Relaxed structures: YScSi2O7

Biaxial strain was applied to YScSi2O7 in the (001) plane. Positive strain is tensile. Indices refer to the conventional cell of the ordered crystal (C2). The atoms and the rest of the lattice relaxed, so that the only stress is the imposed one.

YScSi2O7 (C2), -2% biaxial strain in the (001) plane, relaxed in PBE (VASP):
{"group": "C2", "cell": {"a": 6.615, "b": 8.6, "c": 4.823, "beta": 101.26}, "sites": [["O", "2b", 0, 0.9613, 0.5], ["O", "4c", 0.1146, 0.5041, 0.2816], ["O", "4c", 0.2166, 0.1588, 0.2272], ["O", "4c", 0.2425, 0.3494, 0.7838], ["Sc", "2a", 0, 0.3134, 0], ["Si", "4c", 0.2238, 0.9988, 0.4155], ["Y", "2a", 0, 0.703, 0]]}

YScSi2O7 (C2), +2% biaxial strain in the (001) plane, relaxed in PBE (VASP):
{"group": "C2", "cell": {"a": 6.885, "b": 8.951, "c": 4.648, "beta": 102.5}, "sites": [["O", "2b", 0, 0.9657, 0.5], ["O", "4c", 0.1165, 0.5016, 0.282], ["O", "4c", 0.2131, 0.1559, 0.222], ["O", "4c", 0.2494, 0.8535, 0.2044], ["Sc", "2a", 0, 0.3164, 0], ["Si", "4c", 0.2154, 0.9986, 0.4075], ["Y", "2a", 0, 0.6988, 0]]}

YScSi2O7 (C2), +2% biaxial strain in the (001) plane, other dimensions held, relaxed in PBE (VASP):
{"group": "C2", "cell": {"a": 6.885, "b": 8.951, "c": 4.739, "beta": 102.11}, "sites": [["O", "2b", 0, 0.9677, 0.5], ["O", "4c", 0.1175, 0.5014, 0.2842], ["O", "4c", 0.2139, 0.1555, 0.2224], ["O", "4c", 0.2491, 0.8536, 0.2059], ["Sc", "2a", 0, 0.3161, 0], ["Si", "4c", 0.2163, 0.9987, 0.4087], ["Y", "2a", 0, 0.6977, 0]]}
